Relaxed structures: SrAg2Te2

Films of SrAg2Te2 with (100) faces were cut to different thicknesses. Each has the bulk's composition, and bare surfaces. Indices refer to the conventional cell of the ordered crystal (I4/mmm). The in-plane lattice was held at the bulk's, and all atoms relaxed.

The (100) surface of SrAg2Te2 (I4/mmm), 4.2 Å film, relaxed in r2SCAN (our DFT code):
10
Lattice="4.2777 0 0 0 15.2313 0 0 0 15.109" pbc="T T F"
Te 2.139 2.404 5.6
Te 2.139 12.827 5.6
Sr 0 0 5.991
Ag 0 3.389 6.891
Ag 0 11.842 6.891
Ag 2.139 4.227 8.218
Ag 2.139 11.005 8.218
Sr 2.139 7.616 9.118
Te 0 5.212 9.509
Te 0 10.02 9.509

The (100) surface of SrAg2Te2 (I4/mmm), 4.2 Å film, relaxed in PBEsol (our DFT code):
10
Lattice="4.2193 0 0 0 14.8567 0 0 0 15.109" pbc="T T F"
Te 2.11 2.383 5.57
Te 2.11 12.474 5.57
Sr 0 0 6.053
Ag 0 3.304 6.886
Ag 0 11.553 6.886
Ag 2.11 4.125 8.223
Ag 2.11 10.732 8.223
Sr 2.11 7.428 9.056
Te 0 5.045 9.539
Te 0 9.811 9.539

The (100) surface of SrAg2Te2 (I4/mmm), 4.2 Å film, relaxed in LDA (SIESTA):
10
Lattice="4.1798 0 0 0 14.8545 0 0 0 15.109" pbc="T T F"
Te 2.09 2.303 5.576
Te 2.09 12.551 5.576
Sr 0 0 6.333
Ag 0 3.342 6.876
Ag 0 11.513 6.876
Ag 2.09 4.086 8.233
Ag 2.09 10.769 8.233
Sr 2.09 7.427 8.776
Te 0 5.124 9.533
Te 0 9.731 9.533

The (100) surface of SrAg2Te2 (I4/mmm), 6.3 Å film, relaxed in r2SCAN (our DFT code):
15
Lattice="4.2777 0 0 0 15.2313 0 0 0 17.218" pbc="T T F"
Te 2.139 2.034 6.031
Te 2.139 13.197 6.031
Sr 2.139 7.616 6.833
Ag 0 3.526 6.901
Ag 0 11.706 6.901
Sr 0 0 8.609
Ag 2.139 2.697 8.609
Te 0 5.779 8.609
Te 0 9.452 8.609
Ag 2.139 12.535 8.609
Ag 0 3.526 10.317
Ag 0 11.706 10.317
Sr 2.139 7.616 10.385
Te 2.139 2.034 11.187
Te 2.139 13.197 11.187

The (100) surface of SrAg2Te2 (I4/mmm), 6.3 Å film, relaxed in PBEsol (our DFT code):
15
Lattice="4.2193 0 0 0 14.8567 0 0 0 17.218" pbc="T T F"
Te 2.11 1.955 6.061
Te 2.11 12.902 6.061
Sr 2.11 7.428 6.822
Ag 0 3.453 6.891
Ag 0 11.404 6.891
Sr 0 0 8.609
Ag 2.11 2.729 8.609
Te 0 5.633 8.609
Te 0 9.223 8.609
Ag 2.11 12.128 8.609
Ag 0 3.453 10.327
Ag 0 11.404 10.327
Sr 2.11 7.428 10.396
Te 2.11 1.955 11.157
Te 2.11 12.902 11.157

The (100) surface of SrAg2Te2 (I4/mmm), 6.3 Å film, relaxed in LDA (SIESTA):
15
Lattice="4.1798 0 0 0 14.8545 0 0 0 17.218" pbc="T T F"
Te 2.09 1.911 6.057
Te 2.09 12.943 6.057
Sr 2.09 7.427 6.822
Ag 0 3.446 6.916
Ag 0 11.409 6.916
Sr 0 0 8.609
Ag 2.09 2.749 8.609
Te 0 5.648 8.609
Te 0 9.206 8.609
Ag 2.09 12.106 8.609
Ag 0 3.446 10.302
Ag 0 11.409 10.302
Sr 2.09 7.427 10.396
Te 2.09 1.911 11.161
Te 2.09 12.943 11.161

The (100) surface of SrAg2Te2 (I4/mmm), 8.4 Å film, relaxed in r2SCAN (our DFT code):
20
Lattice="4.2777 0 0 0 15.2313 0 0 0 19.3269" pbc="T T F"
Te 2.139 2.137 5.954
Te 2.139 13.094 5.954
Ag 0 3.629 6.759
Ag 0 11.603 6.759
Sr 0 0 7.275
Sr 2.139 7.616 7.267
Ag 2.139 3.632 8.538
Ag 2.139 11.599 8.538
Te 0 5.721 8.612
Te 0 9.51 8.612
Te 2.139 1.895 10.715
Te 2.139 13.337 10.715
Ag 0 3.983 10.789
Ag 0 11.248 10.789
Sr 0 0 12.06
Sr 2.139 7.616 12.052
Ag 2.139 3.987 12.567
Ag 2.139 11.244 12.567
Te 0 5.478 13.373
Te 0 9.753 13.373

The (100) surface of SrAg2Te2 (I4/mmm), 8.4 Å film, relaxed in PBEsol (our DFT code):
20
Lattice="4.2193 0 0 0 14.8567 0 0 0 19.3269" pbc="T T F"
Te 2.11 2.029 6.134
Te 2.11 12.828 6.134
Ag 0 3.543 6.854
Ag 0 11.313 6.854
Sr 2.11 7.428 7.176
Sr 0 0 7.697
Ag 2.11 3.625 8.613
Ag 2.11 11.231 8.613
Te 0 5.655 8.676
Te 0 9.202 8.676
Te 2.11 1.774 10.651
Ag 0 3.803 10.714
Ag 0 11.054 10.714
Te 2.11 13.083 10.651
Sr 2.11 7.428 11.63
Sr 0 0 12.151
Ag 2.11 3.885 12.473
Ag 2.11 10.972 12.473
Te 0 5.4 13.193
Te 0 9.457 13.193

The (100) surface of SrAg2Te2 (I4/mmm), 8.4 Å film, relaxed in LDA (SIESTA):
20
Lattice="4.1798 0 0 0 14.8545 0 0 0 19.3269" pbc="T T F"
Te 2.09 1.988 6.17
Te 2.09 12.867 6.17
Ag 0 3.55 6.889
Ag 0 11.304 6.889
Sr 2.09 7.427 7.159
Sr 0 0 7.779
Ag 2.09 3.634 8.625
Ag 2.09 11.22 8.625
Te 0 5.691 8.7
Te 0 9.163 8.7
Te 2.09 1.736 10.627
Te 2.09 13.119 10.627
Ag 0 3.793 10.702
Ag 0 11.062 10.702
Sr 2.09 7.427 11.548
Sr 0 0 12.168
Ag 2.09 3.877 12.438
Ag 2.09 10.978 12.438
Te 0 5.44 13.157
Te 0 9.415 13.157
